FeSbTe4 (P2/m)

This crystal was derived from FeNbS4 (P2/m; itself made from VSe2 by substitution) by replacing S by Te, then replacing Nb by Sb.

rev-vdW-DF2: plane-wave DFT (VASP), gave the structure

Computing times, on virtual CPUs of a shared server
Method | k-points | One run
rev-vdW-DF2 (VASP) | 6×11×6 | 2.7 min on 4 CPUs
One run is the wall time to compute the 6-atom cell from scratch, at fixed geometry with those k-points, plus any analysis of its bands, orbitals and charges, which differs between methods.

The cell's proportions changed by 48% as it relaxed. The density of states is a broadened average over interpolated bands, and can be 20% or more from the value at the Fermi level itself. The properties listed below are for a state with no moment on Fe.

The crystal is monoclinic (P2/m). Its primitive cell in POSCAR format:
FeSbTe4
1.0
7.378 0 0.2413
0 3.9272 0
0.2404 0 5.5299
Te Fe Sb
4 1 1
Direct
0.2918 0 0.7151
0.1232 0.5 0.2464
0.8768 0.5 0.7536
0.7082 0 0.2849
0 0 0
0.5 0.5 0

Property | rev-vdW-DF2
Formation energy (eV/atom) | −0.067
Volume per atom (Å³) | 26.67
Density of states at E_F (states/eV per atom) | 0.58

It has no band gap in rev-vdW-DF2, and the states at the Fermi level are mainly Fe d and Te p.